Trigonal Co3InO6 from first principles

This crystal was modelled from Ti3GaO6 (R3; itself made from Ti2O3 by substitution) by replacing Ga by In, then replacing Ti by Co.

Method
The geometry is from PBEsol (VASP, 520 eV cutoff) under symmetry constraints. Single-point runs followed with r2SCAN (VASP). Values from the machine-learned potential PET-OMat-S follow a separate relaxation.

Computing times, on virtual CPUs of a shared server
Method | k-points | One run
PBEsol (VASP) | 8×8×8 | 4 min on 2 CPUs
r2SCAN (VASP) | 8×8×8 | 3.8 min on 12 CPUs
PET-OMat-S | n/a | under 1 s on 1 CPU
One run is the wall time to compute the 10-atom cell from scratch, at fixed geometry with those k-points, plus any analysis of its bands, orbitals and charges, which differs between methods.

The properties listed below are for a state with no moment on Co. In PBEsol, the valence edge lies off the points of symmetry and was only roughly located, which at times puts the hole mass 10% or more off.

Structure
data_Co3InO6
_symmetry_space_group_name_H-M 'R3'
_symmetry_Int_Tables_number 146
_cell_length_a 4.958
_cell_length_b 4.958
_cell_length_c 13.145
_cell_angle_alpha 90
_cell_angle_beta 90
_cell_angle_gamma 120
loop_
_atom_site_label
_atom_site_fract_x
_atom_site_fract_y
_atom_site_fract_z
O1 0.0451 0.3054 0.2523
O2 0.3477 0.3244 0.0772
Co1 0 0 0.3443
Co2 0 0 0.1445
Co3 0 0 0.6559
In1 0 0 0.8666

In has 6 O at 2.07 to 2.24 Å; Co has 6 O at 1.86 to 2.00 Å.

Properties
Property | Method and value
Band gap (eV) | PBEsol gives 0.40, r2SCAN gives 1.13
Formation energy (eV/atom) | PBEsol gives −1.197
Volume per atom (Å³) | PBEsol gives 9.33, PET-OMat-S gives 9.69
Bulk modulus (GPa) | PET-OMat-S gives 190
Harmonic-mean hole mass (m_e) | PBEsol gives 3.88

In PBEsol the gap is indirect; the valence edge is mainly Co d; the conduction edge is mainly Co d. In Quantum ESPRESSO, PBEsol gives a band gap of 0.50 eV.

Stability
At 0 K, PET-OMat-S finds no imaginary vibration in a supercell of 80 atoms.